Relaxed structures: InGaSe2

In a sheet of InGaSe2, every Se atom was replaced by S or Te. Each began in the structure of InGaSe2, and the atoms and the in-plane lattice relaxed within its symmetry.

A sheet of InGaSe2, relaxed in LDA (GPAW):
4
Lattice="3.8192 0 0 -1.9096 3.3075 0 0 0 18.1185" pbc="T T F"
Se 1.91 1.102 6.534
Ga 0 2.205 7.665
In 0 2.205 10.232
Se 1.91 1.102 11.577

A sheet of InGaS2, relaxed in LDA (GPAW):
4
Lattice="3.6621 0 0 -1.8311 3.1715 0 0 0 17.8902" pbc="T T F"
S 1.831 1.057 6.508
Ga 0 2.114 7.553
In 0 2.114 10.125
S 1.831 1.057 11.387

A sheet of InGaTe2, relaxed in LDA (GPAW):
4
Lattice="4.1057 0 0 -2.0528 3.5556 0 0 0 18.5206" pbc="T T F"
Te 2.053 1.185 6.642
Ga 0 2.37 7.867
In 0 2.37 10.429
Te 2.053 1.185 11.868

A sheet of InGaS2, held on the lattice of InGaSe2, relaxed in LDA (GPAW):
4
Lattice="3.8194 0 0 -1.9097 3.3077 0 0 0 18.1185" pbc="T T F"
S 1.91 1.103 6.696
Ga 0 2.205 7.663
In 0 2.205 10.241
S 1.91 1.103 11.407
